Crystal record: NbTi2Mo3N6 (P3m1)

This crystal was built from NbW2Mo3N6 (P3m1; itself made from MoN by substitution) by replacing W by Ti.

Structure relaxed by PBEsol in the program Quantum ESPRESSO. Relaxed separately: the machine-learned potential MACE-MPA-0.

Computing times, on virtual CPUs of a shared server
Method | k-points | One run
PBEsol (Quantum ESPRESSO) | 14×14×2 | 4.6 min on 8 CPUs
r2SCAN (VASP) | 14×14×2 | not given
MACE-MPA-0 | n/a | under 1 s on 1 CPU
One run is the wall time to compute the 12-atom cell from scratch, at fixed geometry with those k-points, plus any analysis of its bands, orbitals and charges, which differs between methods.

A machine-learned potential finds that this structure, once disturbed, distorts and gains at least 6 meV per atom. The density of states is a broadened average over interpolated bands, and can be 20% or more from the value at the Fermi level itself.

The crystal is trigonal (P3m1). Its primitive cell in POSCAR format:
NbTi2Mo3N6
1.0
2.4659 0 -1.4237
-2.4659 0 -1.4237
0 16.739 0
N Nb Mo Ti
6 1 3 2
Direct
0.6667 0.3333 0.0898
0.3333 0.6667 0.2494
0.6667 0.3333 0.4191
0.3333 0.6667 0.5785
0.6667 0.3333 0.7474
0.3333 0.6667 0.914
0 0 0.003
0 0 0.3345
0 0 0.6637
0 0 0.8313
0 0 0.1701
0 0 0.4992

Method | Formation energy (eV/atom) | Volume per atom (Å³) | Bulk modulus (GPa) | Density of states within 0.4 eV of E_F (states/eV per atom)
PBEsol | −1.101 | 9.79 | n/a | 0.40
MACE-MPA-0 | −0.872 | 10.10 | 360 | n/a

It has no band gap in PBEsol, and the states at the Fermi level are mainly Mo d and Ti d.

At 0 K, MACE-MPA-0 finds it unstable, with imaginary vibration in a supercell of 48 atoms (down to 42i cm⁻¹).